Relaxed structures: Rh3ReAs4

Biaxial strain was applied to Rh3ReAs4 in the (001) plane. Positive strain is tensile. Indices refer to the conventional cell of the ordered crystal (Pm). The atoms and the rest of the lattice relaxed, so that the only stress is the imposed one.

Rh3ReAs4 (Pm), relaxed in HSEsol:
{"group": "Pm", "cell": {"a": 5.656, "b": 3.44, "c": 6.16, "beta": 90.83}, "sites": [["As", "1a", 0.3091, 0, 0.2767], ["As", "1a", 0.8142, 0, 0.6207], ["As", "1b", 0.2021, 0.5, 0.7713], ["As", "1b", 0.7004, 0.5, 0.1155], ["Re", "1a", 0.0046, 0, 0.0019], ["Rh", "1a", 0.5022, 0, 0.8901], ["Rh", "1b", 0.0019, 0.5, 0.4006], ["Rh", "1b", 0.5007, 0.5, 0.4938]]}

Rh3ReAs4 (Pm), -2% biaxial strain in the (001) plane, relaxed in r2SCAN:
{"group": "Pm", "cell": {"a": 5.571, "b": 3.457, "c": 6.394, "beta": 90.79}, "sites": [["As", "1a", 0.3036, 0, 0.2764], ["As", "1a", 0.811, 0, 0.6221], ["As", "1b", 0.2049, 0.5, 0.7716], ["As", "1b", 0.7044, 0.5, 0.116], ["Re", "1a", 0.0068, 0, 0.9995], ["Rh", "1a", 0.5048, 0, 0.8912], ["Rh", "1b", 0.5006, 0.5, 0.4914], ["Rh", "1b", 0.9992, 0.5, 0.4025]]}

Rh3ReAs4 (Pm), -2% biaxial strain in the (001) plane, relaxed in PBEsol:
{"group": "Pm", "cell": {"a": 5.539, "b": 3.435, "c": 6.357, "beta": 90.77}, "sites": [["As", "1a", 0.306, 0, 0.2767], ["As", "1a", 0.8127, 0, 0.6219], ["As", "1b", 0.2027, 0.5, 0.7706], ["As", "1b", 0.7002, 0.5, 0.1173], ["Re", "1a", 0.0046, 0, 0.0004], ["Rh", "1a", 0.5025, 0, 0.8895], ["Rh", "1b", 0.0025, 0.5, 0.3999], ["Rh", "1b", 0.5042, 0.5, 0.4945]]}

Rh3ReAs4 (Pm), -2% biaxial strain in the (001) plane, relaxed in HSE06:
{"group": "Pm", "cell": {"a": 5.577, "b": 3.401, "c": 6.347, "beta": 90.88}, "sites": [["As", "1a", 0.3081, 0, 0.2742], ["As", "1a", 0.8137, 0, 0.6239], ["As", "1b", 0.2025, 0.5, 0.7695], ["As", "1b", 0.7016, 0.5, 0.1172], ["Re", "1a", 0.0072, 0, 0.0006], ["Rh", "1a", 0.5049, 0, 0.89], ["Rh", "1b", 0.499, 0.5, 0.4931], ["Rh", "1b", 0.9983, 0.5, 0.4023]]}

Rh3ReAs4 (Pm), -2% biaxial strain in the (001) plane, relaxed in HSEsol:
{"group": "Pm", "cell": {"a": 5.549, "b": 3.368, "c": 6.296, "beta": 90.87}, "sites": [["As", "1a", 0.3091, 0, 0.2743], ["As", "1a", 0.8141, 0, 0.6237], ["As", "1b", 0.2017, 0.5, 0.7688], ["As", "1b", 0.6999, 0.5, 0.118], ["Re", "1a", 0.0066, 0, 0.0015], ["Rh", "1a", 0.5041, 0, 0.889], ["Rh", "1b", 0.5002, 0.5, 0.4943], ["Rh", "1b", 0.9996, 0.5, 0.4011]]}

Rh3ReAs4 (Pm), -1% biaxial strain in the (001) plane, relaxed in r2SCAN:
{"group": "Pm", "cell": {"a": 5.628, "b": 3.492, "c": 6.321, "beta": 90.71}, "sites": [["As", "1a", 0.3038, 0, 0.2774], ["As", "1a", 0.8111, 0, 0.6208], ["As", "1b", 0.2048, 0.5, 0.7728], ["As", "1b", 0.7048, 0.5, 0.1149], ["Re", "1a", 0.0057, 0, 0.9998], ["Rh", "1a", 0.5036, 0, 0.8918], ["Rh", "1b", 0.0004, 0.5, 0.4023], ["Rh", "1b", 0.5011, 0.5, 0.4909]]}

Rh3ReAs4 (Pm), -1% biaxial strain in the (001) plane, relaxed in PBEsol:
{"group": "Pm", "cell": {"a": 5.595, "b": 3.47, "c": 6.281, "beta": 90.7}, "sites": [["As", "1a", 0.3063, 0, 0.2779], ["As", "1a", 0.8128, 0, 0.6203], ["As", "1b", 0.2025, 0.5, 0.772], ["As", "1b", 0.7005, 0.5, 0.1159], ["Re", "1a", 0.0034, 0, 0.0009], ["Rh", "1a", 0.5012, 0, 0.8898], ["Rh", "1b", 0.0038, 0.5, 0.3996], ["Rh", "1b", 0.5049, 0.5, 0.4943]]}

Rh3ReAs4 (Pm), -1% biaxial strain in the (001) plane, relaxed in HSE06:
{"group": "Pm", "cell": {"a": 5.634, "b": 3.435, "c": 6.276, "beta": 90.84}, "sites": [["As", "1a", 0.3084, 0, 0.2753], ["As", "1a", 0.8139, 0, 0.6225], ["As", "1b", 0.2026, 0.5, 0.7707], ["As", "1b", 0.7018, 0.5, 0.116], ["Re", "1a", 0.0062, 0, 0.0011], ["Rh", "1a", 0.5038, 0, 0.8903], ["Rh", "1b", 0.4992, 0.5, 0.4928], ["Rh", "1b", 0.9993, 0.5, 0.4019]]}

Rh3ReAs4 (Pm), -1% biaxial strain in the (001) plane, relaxed in HSEsol:
{"group": "Pm", "cell": {"a": 5.606, "b": 3.402, "c": 6.224, "beta": 90.84}, "sites": [["As", "1a", 0.3093, 0, 0.2754], ["As", "1a", 0.8142, 0, 0.6223], ["As", "1b", 0.2018, 0.5, 0.77], ["As", "1b", 0.7001, 0.5, 0.1169], ["Re", "1a", 0.0055, 0, 0.0019], ["Rh", "1a", 0.503, 0, 0.8893], ["Rh", "1b", 0.0009, 0.5, 0.4007], ["Rh", "1b", 0.5005, 0.5, 0.4942]]}

Rh3ReAs4 (Pm), +1% biaxial strain in the (001) plane, relaxed in r2SCAN:
{"group": "Pm", "cell": {"a": 5.741, "b": 3.563, "c": 6.184, "beta": 90.56}, "sites": [["As", "1a", 0.3042, 0, 0.2797], ["As", "1a", 0.8115, 0, 0.6179], ["As", "1b", 0.2044, 0.5, 0.7757], ["As", "1b", 0.7058, 0.5, 0.112], ["Re", "1a", 0.0046, 0, 0.0005], ["Rh", "1a", 0.5026, 0, 0.8929], ["Rh", "1b", 0.0015, 0.5, 0.4016], ["Rh", "1b", 0.5008, 0.5, 0.4903]]}

Rh3ReAs4 (Pm), +1% biaxial strain in the (001) plane, relaxed in PBEsol:
{"group": "Pm", "cell": {"a": 5.708, "b": 3.54, "c": 6.137, "beta": 90.55}, "sites": [["As", "1a", 0.3066, 0, 0.2806], ["As", "1a", 0.813, 0, 0.617], ["As", "1b", 0.202, 0.5, 0.7751], ["As", "1b", 0.7014, 0.5, 0.1127], ["Re", "1a", 0.0019, 0, 0.0018], ["Rh", "1a", 0.4997, 0, 0.8905], ["Rh", "1b", 0.0055, 0.5, 0.3986], ["Rh", "1b", 0.5052, 0.5, 0.4944]]}

Rh3ReAs4 (Pm), +1% biaxial strain in the (001) plane, relaxed in HSE06:
{"group": "Pm", "cell": {"a": 5.748, "b": 3.505, "c": 6.143, "beta": 90.79}, "sites": [["As", "1a", 0.3087, 0, 0.2777], ["As", "1a", 0.8143, 0, 0.6194], ["As", "1b", 0.2027, 0.5, 0.7733], ["As", "1b", 0.7024, 0.5, 0.1134], ["Re", "1a", 0.0051, 0, 0.0018], ["Rh", "1a", 0.5029, 0, 0.8915], ["Rh", "1b", 0.0007, 0.5, 0.4011], ["Rh", "1b", 0.4984, 0.5, 0.4925]]}

Rh3ReAs4 (Pm), +1% biaxial strain in the (001) plane, relaxed in HSEsol:
{"group": "Pm", "cell": {"a": 5.719, "b": 3.471, "c": 6.092, "beta": 90.79}, "sites": [["As", "1a", 0.3094, 0, 0.2779], ["As", "1a", 0.8142, 0, 0.619], ["As", "1b", 0.202, 0.5, 0.7727], ["As", "1b", 0.7008, 0.5, 0.1142], ["Re", "1a", 0.0044, 0, 0.0024], ["Rh", "1a", 0.5021, 0, 0.8906], ["Rh", "1b", 0.0024, 0.5, 0.4001], ["Rh", "1b", 0.5, 0.5, 0.4938]]}

Rh3ReAs4 (Pm), +2% biaxial strain in the (001) plane, relaxed in r2SCAN:
{"group": "Pm", "cell": {"a": 5.798, "b": 3.598, "c": 6.118, "beta": 90.45}, "sites": [["As", "1a", 0.3043, 0, 0.2808], ["As", "1a", 0.8118, 0, 0.6165], ["As", "1b", 0.2038, 0.5, 0.7773], ["As", "1b", 0.7065, 0.5, 0.1104], ["Re", "1a", 0.0044, 0, 0.0007], ["Rh", "1a", 0.5027, 0, 0.8937], ["Rh", "1b", 0.0017, 0.5, 0.4011], ["Rh", "1b", 0.5001, 0.5, 0.4903]]}

Rh3ReAs4 (Pm), +2% biaxial strain in the (001) plane, relaxed in PBEsol:
{"group": "Pm", "cell": {"a": 5.765, "b": 3.575, "c": 6.067, "beta": 90.44}, "sites": [["As", "1a", 0.3068, 0, 0.2819], ["As", "1a", 0.8131, 0, 0.6153], ["As", "1b", 0.2015, 0.5, 0.7769], ["As", "1b", 0.7022, 0.5, 0.1109], ["Re", "1a", 0.0015, 0, 0.0022], ["Rh", "1a", 0.4994, 0, 0.8911], ["Rh", "1b", 0.006, 0.5, 0.3979], ["Rh", "1b", 0.505, 0.5, 0.4945]]}

Rh3ReAs4 (Pm), +2% biaxial strain in the (001) plane, relaxed in HSE06:
{"group": "Pm", "cell": {"a": 5.805, "b": 3.539, "c": 6.082, "beta": 90.76}, "sites": [["As", "1a", 0.3087, 0, 0.2789], ["As", "1a", 0.8143, 0, 0.6178], ["As", "1b", 0.2028, 0.5, 0.7747], ["As", "1b", 0.7028, 0.5, 0.1121], ["Re", "1a", 0.0049, 0, 0.0018], ["Rh", "1a", 0.5031, 0, 0.8923], ["Rh", "1b", 0.0009, 0.5, 0.4007], ["Rh", "1b", 0.4978, 0.5, 0.4924]]}

Rh3ReAs4 (Pm), +2% biaxial strain in the (001) plane, relaxed in HSEsol:
{"group": "Pm", "cell": {"a": 5.776, "b": 3.506, "c": 6.032, "beta": 90.77}, "sites": [["As", "1a", 0.309, 0, 0.2792], ["As", "1a", 0.8139, 0, 0.6176], ["As", "1b", 0.2024, 0.5, 0.7739], ["As", "1b", 0.7014, 0.5, 0.1129], ["Re", "1a", 0.0038, 0, 0.0024], ["Rh", "1a", 0.5018, 0, 0.8916], ["Rh", "1b", 0.003, 0.5, 0.3997], ["Rh", "1b", 0.5, 0.5, 0.4934]]}

Rh3ReAs4 (Pm), +2% biaxial strain in the (001) plane, other dimensions held, relaxed in r2SCAN:
{"group": "Pm", "cell": {"a": 5.798, "b": 3.598, "c": 6.252, "beta": 90.66}, "sites": [["As", "1a", 0.302, 0, 0.28], ["As", "1a", 0.8108, 0, 0.6182], ["As", "1b", 0.2068, 0.5, 0.7768], ["As", "1b", 0.7095, 0.5, 0.1104], ["Re", "1a", 0.0072, 0, 0.9998], ["Rh", "1a", 0.5058, 0, 0.8935], ["Rh", "1b", 0.496, 0.5, 0.4889], ["Rh", "1b", 0.9972, 0.5, 0.4031]]}

Rh3ReAs4 (Pm), +2% biaxial strain in the (001) plane, other dimensions held, relaxed in PBEsol:
{"group": "Pm", "cell": {"a": 5.765, "b": 3.575, "c": 6.207, "beta": 90.65}, "sites": [["As", "1a", 0.3044, 0, 0.281], ["As", "1a", 0.8119, 0, 0.6173], ["As", "1b", 0.2042, 0.5, 0.776], ["As", "1b", 0.7047, 0.5, 0.1115], ["Re", "1a", 0.0043, 0, 0.0011], ["Rh", "1a", 0.5025, 0, 0.8911], ["Rh", "1b", 0.002, 0.5, 0.3999], ["Rh", "1b", 0.5014, 0.5, 0.4928]]}

Rh3ReAs4 (Pm), +2% biaxial strain in the (001) plane, other dimensions held, relaxed in HSE06:
{"group": "Pm", "cell": {"a": 5.805, "b": 3.539, "c": 6.21, "beta": 90.82}, "sites": [["As", "1a", 0.307, 0, 0.2777], ["As", "1a", 0.8141, 0, 0.62], ["As", "1b", 0.2053, 0.5, 0.7745], ["As", "1b", 0.7061, 0.5, 0.1117], ["Re", "1a", 0.0077, 0, 0.0009], ["Rh", "1a", 0.5061, 0, 0.8923], ["Rh", "1b", 0.4933, 0.5, 0.4909], ["Rh", "1b", 0.9959, 0.5, 0.4026]]}

Rh3ReAs4 (Pm), +2% biaxial strain in the (001) plane, other dimensions held, relaxed in HSEsol:
{"group": "Pm", "cell": {"a": 5.776, "b": 3.506, "c": 6.157, "beta": 90.83}, "sites": [["As", "1a", 0.3075, 0, 0.2781], ["As", "1a", 0.8138, 0, 0.6196], ["As", "1b", 0.2044, 0.5, 0.7737], ["As", "1b", 0.7042, 0.5, 0.1127], ["Re", "1a", 0.0068, 0, 0.0016], ["Rh", "1a", 0.505, 0, 0.8914], ["Rh", "1b", 0.4953, 0.5, 0.4921], ["Rh", "1b", 0.9983, 0.5, 0.4016]]}
